Relaxed structures: Pd3Se

One point defect at a time was put into Pd3Se: Se vacancy; Se-on-Pd antisite (14-fold site); Pd vacancy (9-fold site). The perfect cell has 32 atoms. Its lattice was held, and the atoms relaxed.

Pd3Se (P1), relaxed in r2SCAN:
32
Lattice="-5.1063 5.1063 2.4453 5.1063 5.1063 2.4453 0 0 -9.7813" pbc="T T T"
Pd -0.231 1.442 -8.57
Pd -1.067 4.229 -7.469
Pd 1.852 2.924 -7.291
Se -0.267 2.265 -6.123
Se 2.841 4.843 -6.107
Se -2.844 5.37 -6.106
Pd -2.181 3.256 -4.932
Pd 2.188 6.963 -4.936
Pd 0.881 4.038 -4.757
Pd -0.882 6.174 -4.756
Pd -0.231 1.442 -3.679
Pd 3.661 4.866 -3.66
Pd -3.665 5.344 -3.659
Pd 0.234 8.766 -3.675
Pd -1.067 4.229 -2.578
Pd 1.071 5.99 -2.583
Pd 1.852 2.924 -2.401
Pd -1.855 7.286 -2.401
Se -0.267 2.265 -1.232
Se 2.841 4.843 -1.216
Se -2.844 5.37 -1.215
Se 0.263 7.946 -1.227
Pd -2.181 3.256 -0.041
Pd 2.188 6.963 -0.045
Pd 0.881 4.038 0.134
Pd -0.882 6.174 0.135
Pd 3.661 4.866 1.23
Pd -3.665 5.344 1.232
Pd 0.234 8.766 1.216
Pd 1.071 5.99 2.308
Pd -1.855 7.286 2.49
Se 0.263 7.946 3.664

Pd3Se (P1), relaxed in PBEsol:
32
Lattice="-5.0436 5.0436 2.4241 5.0436 5.0436 2.4241 0 0 -9.6965" pbc="T T T"
Pd -0.253 1.397 -8.522
Pd -1.08 4.211 -7.389
Pd 1.814 2.858 -7.258
Se -0.33 2.223 -6.104
Se 2.821 4.715 -6.018
Se -2.821 5.373 -6.017
Pd -2.185 3.231 -4.862
Pd 2.185 6.857 -4.863
Pd 0.834 3.963 -4.731
Pd -0.833 6.123 -4.731
Pd -0.253 1.397 -3.674
Pd 0.253 8.69 -3.674
Pd 3.646 4.79 -3.598
Pd -3.647 5.297 -3.598
Pd -1.08 4.211 -2.541
Pd 1.08 5.877 -2.542
Pd 1.814 2.858 -2.41
Pd -1.813 7.227 -2.411
Se -0.33 2.223 -1.256
Se 0.328 7.864 -1.255
Se 2.821 4.715 -1.169
Se -2.821 5.373 -1.169
Pd -2.185 3.231 -0.013
Pd 2.185 6.857 -0.014
Pd 0.834 3.963 0.117
Pd -0.833 6.123 0.117
Pd 3.646 4.79 1.25
Pd 0.253 8.69 1.174
Pd -3.647 5.297 1.25
Pd 1.08 5.877 2.307
Pd -1.813 7.227 2.438
Se 0.328 7.864 3.594

Pd3Se (P1), relaxed in r2SCAN+rVV10:
32
Lattice="-5.0629 5.0629 2.4449 5.0629 5.0629 2.4449 0 0 -9.7794" pbc="T T T"
Pd -0.248 1.421 -8.595
Pd -1.078 4.223 -7.457
Pd 1.822 2.877 -7.317
Se -0.321 2.232 -6.154
Se 2.83 4.745 -6.073
Se -2.832 5.382 -6.072
Pd -2.183 3.242 -4.905
Pd 2.189 6.888 -4.908
Pd 0.842 3.983 -4.766
Pd -0.843 6.142 -4.765
Pd -0.248 1.421 -3.706
Pd 0.251 8.701 -3.703
Pd 3.639 4.811 -3.631
Pd -3.642 5.313 -3.63
Pd -1.078 4.223 -2.568
Pd 1.081 5.907 -2.571
Pd 1.822 2.877 -2.427
Pd -1.824 7.247 -2.428
Se -0.321 2.232 -1.264
Se 0.317 7.893 -1.26
Se 2.83 4.745 -1.183
Se -2.832 5.382 -1.182
Pd -2.183 3.242 -0.016
Pd 2.189 6.888 -0.019
Pd 0.842 3.983 0.124
Pd -0.843 6.142 0.125
Pd 0.251 8.701 1.187
Pd 3.639 4.811 1.259
Pd -3.642 5.313 1.26
Pd 1.081 5.907 2.319
Pd -1.824 7.247 2.462
Se 0.317 7.893 3.629

A neutral Se vacancy in Pd3Se (P1), 32-atom cell, relaxed in r2SCAN:
31
Lattice="-5.1063 5.1063 2.4453 5.1063 5.1063 2.4453 0 0 -9.7813" pbc="T T T"
Pd -0.087 1.552 -8.378
Pd -1.215 4.379 -7.338
Pd 1.961 2.983 -7.154
Se 3.038 4.99 -6.133
Se -0.086 7.557 -6.132
Se -0.29 2.528 -5.994
Pd 2.106 7.145 -5.065
Pd -2.482 3.311 -5
Pd -1.169 5.867 -4.76
Pd 1.046 4.177 -4.716
Pd 0.228 8.958 -4.019
Pd -0.2 1.301 -3.723
Pd 3.629 5.091 -3.652
Pd -3.74 5.529 -3.662
Pd -0.976 4.016 -2.664
Pd 0.948 6.051 -2.607
Pd 1.905 2.82 -2.424
Pd -1.605 7.404 -2.389
Se 2.719 4.875 -1.314
Se -2.639 5.373 -1.299
Se -0.142 2.069 -1.174
Se 0.454 8.218 -1.192
Pd -2.012 3.294 -0.041
Pd 2.223 6.909 -0.016
Pd 0.861 4.018 0.127
Pd -0.853 6.244 0.239
Pd 3.692 4.646 1.012
Pd -3.685 5.206 1.164
Pd 0.358 8.608 1.392
Pd 1.132 5.875 2.281
Pd -2.263 6.968 2.669

A neutral Se vacancy in Pd3Se (P1), 32-atom cell, relaxed in PBEsol:
31
Lattice="-5.0436 5.0436 2.4241 5.0436 5.0436 2.4241 0 0 -9.6965" pbc="T T T"
Pd 0.089 1.408 -8.6
Pd -1.212 4.423 -7.265
Pd 1.876 2.952 -7.199
Se -0.335 2.379 -6.189
Se 3.058 4.761 -5.995
Se 0.09 7.522 -5.965
Pd 2.364 6.953 -4.95
Pd -2.216 3.248 -4.838
Pd 0.898 4.081 -4.76
Pd -1.202 5.861 -4.797
Pd -0.244 1.326 -3.805
Pd -3.76 5.38 -3.791
Pd 0.445 8.742 -3.81
Pd 3.566 4.756 -3.491
Pd 1.05 5.988 -2.592
Pd -1.028 4.188 -2.531
Pd 1.739 2.81 -2.43
Pd -1.675 7.249 -2.44
Se -0.354 2.093 -1.273
Se 2.693 4.705 -1.158
Se -2.83 5.377 -1.212
Se 0.42 8.024 -1.211
Pd -2.069 3.314 0.014
Pd 2.222 6.856 0.034
Pd 0.728 4.024 0.125
Pd -0.879 6.234 0.172
Pd 3.7 4.642 1.144
Pd -3.642 5.24 1.282
Pd 0.257 8.579 1.401
Pd 1.165 5.818 2.333
Pd -2.094 7.089 2.548

A neutral Pd vacancy (9-fold site) in Pd3Se (P1), 32-atom cell, relaxed in r2SCAN:
31
Lattice="-5.1063 5.1063 2.4453 5.1063 5.1063 2.4453 0 0 -9.7813" pbc="T T T"
Pd -0.199 1.428 -8.621
Pd 1.805 2.983 -7.384
Pd -0.947 4.457 -7.425
Se -0.396 2.341 -6.218
Se 2.891 4.747 -6.03
Se -2.804 5.534 -6.015
Pd -2.276 3.341 -4.874
Pd 2.308 6.92 -4.864
Pd 0.857 3.978 -4.77
Pd -0.745 6.191 -4.817
Pd -0.383 1.469 -3.779
Pd 0.211 8.755 -3.729
Pd 3.629 4.681 -3.609
Pd -3.78 5.441 -3.648
Pd 1.122 5.907 -2.565
Pd -1.12 4.295 -2.537
Pd -1.852 7.264 -2.515
Pd 1.766 2.79 -2.429
Se -0.478 2.189 -1.314
Se 0.406 7.936 -1.284
Se -2.899 5.486 -1.167
Se 2.826 4.68 -1.128
Pd 0.738 4.004 0.034
Pd -2.186 3.34 0.073
Pd -0.847 6.232 0.059
Pd 2.123 6.799 0.152
Pd 0.271 8.81 1.161
Pd 3.775 4.771 1.258
Pd -3.627 5.375 1.36
Pd -1.762 7.339 2.443
Se 0.48 7.969 3.605

A neutral Pd vacancy (9-fold site) in Pd3Se (P1), 32-atom cell, relaxed in PBEsol:
31
Lattice="-5.0436 5.0436 2.4241 5.0436 5.0436 2.4241 0 0 -9.6965" pbc="T T T"
Pd -0.218 1.39 -8.557
Pd 1.785 2.911 -7.321
Pd -0.911 4.405 -7.343
Se -0.407 2.274 -6.174
Se 2.837 4.683 -5.985
Se -2.782 5.44 -5.969
Pd -2.232 3.274 -4.811
Pd -0.757 6.134 -4.766
Pd 2.271 6.844 -4.813
Pd 0.813 3.929 -4.741
Pd -0.356 1.408 -3.739
Pd 0.229 8.669 -3.711
Pd 3.619 4.664 -3.586
Pd -3.716 5.36 -3.604
Pd -1.117 4.255 -2.502
Pd 1.109 5.831 -2.534
Pd -1.834 7.217 -2.482
Pd 1.744 2.782 -2.425
Se -0.48 2.16 -1.302
Se 0.406 7.852 -1.28
Se 2.804 4.623 -1.117
Se -2.878 5.44 -1.146
Pd 0.745 3.945 0.042
Pd -2.154 3.318 0.088
Pd -0.825 6.158 0.053
Pd 2.122 6.74 0.146
Pd 0.272 8.706 1.149
Pd 3.729 4.693 1.252
Pd -3.614 5.317 1.343
Pd -1.759 7.239 2.407
Se 0.476 7.854 3.551

A neutral Pd vacancy (9-fold site) in Pd3Se (P1), 32-atom cell, relaxed in r2SCAN+rVV10:
31
Lattice="-5.0629 5.0629 2.4449 5.0629 5.0629 2.4449 0 0 -9.7794" pbc="T T T"
Pd -0.223 1.398 -8.629
Pd 1.781 2.931 -7.398
Pd -0.907 4.441 -7.415
Se -0.416 2.291 -6.232
Se 2.858 4.68 -6.028
Se -2.8 5.478 -6.022
Pd -2.247 3.297 -4.859
Pd 2.272 6.85 -4.856
Pd 0.819 3.943 -4.78
Pd -0.761 6.147 -4.808
Pd -0.377 1.444 -3.773
Pd 0.244 8.675 -3.753
Pd 3.619 4.677 -3.599
Pd -3.72 5.39 -3.628
Pd 1.109 5.85 -2.557
Pd -1.121 4.263 -2.531
Pd -1.838 7.244 -2.514
Pd 1.752 2.793 -2.449
Se -0.477 2.167 -1.315
Se 0.423 7.892 -1.297
Se -2.873 5.46 -1.151
Se 2.817 4.642 -1.117
Pd 0.738 3.967 0.038
Pd -2.158 3.316 0.098
Pd -0.82 6.192 0.051
Pd 2.104 6.746 0.18
Pd 0.286 8.738 1.162
Pd 3.724 4.718 1.277
Pd -3.612 5.335 1.348
Pd -1.755 7.27 2.418
Se 0.477 7.879 3.577
